Relaxed structures: ZrNbN2

The Zr and Nb atoms of ZrNbN2 were arranged in different patterns on the sites that they share. All patterns used one cell of 16 atoms with 8 of these sites, and the atoms and the lattice relaxed.

ZrNbN2 (P4/mmm), relaxed in r2SCAN (VASP):
{"group": "P4/mmm", "cell": {"a": 3.18, "c": 4.502}, "sites": [["N", "1a", 0, 0, 0], ["N", "1d", 0.5, 0.5, 0.5], ["Nb", "1b", 0, 0, 0.5], ["Zr", "1c", 0.5, 0.5, 0]]}

ZrNbN2 (Imma), unstable to distortion according to a learned potential, relaxed in r2SCAN (VASP):
{"group": "Imma", "cell": {"a": 6.368, "b": 8.993, "c": 6.354}, "sites": [["N", "4e", 0, 0.25, 0.503], ["N", "4e", 0, 0.25, 0.9995], ["N", "8g", 0.25, 0.0009, 0.75], ["Nb", "4b", 0, 0, 0.5], ["Nb", "4d", 0.25, 0.25, 0.75], ["Zr", "4a", 0, 0, 0], ["Zr", "4c", 0.25, 0.25, 0.25]]}

ZrNbN2 (Imma), unstable to distortion according to a learned potential, relaxed in PBEsol (Quantum ESPRESSO):
{"group": "Imma", "cell": {"a": 6.318, "b": 8.929, "c": 6.311}, "sites": [["N", "4e", 0, 0.25, 0.5041], ["N", "4e", 0, 0.25, 0.9976], ["N", "8g", 0.25, 0.0017, 0.75], ["Nb", "4b", 0, 0, 0.5], ["Nb", "4d", 0.25, 0.25, 0.75], ["Zr", "4a", 0, 0, 0], ["Zr", "4c", 0.25, 0.25, 0.25]]}

ZrNbN2 (R-3m), relaxed in r2SCAN (VASP):
{"group": "R-3m", "cell": {"a": 3.185, "c": 15.519}, "sites": [["N", "6c", 0, 0, 0.2492], ["Nb", "3b", 0, 0, 0.5], ["Zr", "3a", 0, 0, 0]]}

ZrNbN2 (R-3m), relaxed in PBEsol (Quantum ESPRESSO):
{"group": "R-3m", "cell": {"a": 3.162, "c": 15.405}, "sites": [["N", "6c", 0, 0, 0.2485], ["Nb", "3b", 0, 0, 0.5], ["Zr", "3a", 0, 0, 0]]}

ZrNbN2 (Fd-3m), unstable to distortion according to a learned potential, relaxed in PBEsol (Quantum ESPRESSO):
{"group": "Fd-3m", "origin": 2, "cell": {"a": 8.927}, "sites": [["N", "32e", 0.0016, 0.0016, 0.7484], ["Nb", "16d", 0, 0, 0.5], ["Zr", "16c", 0, 0, 0]]}
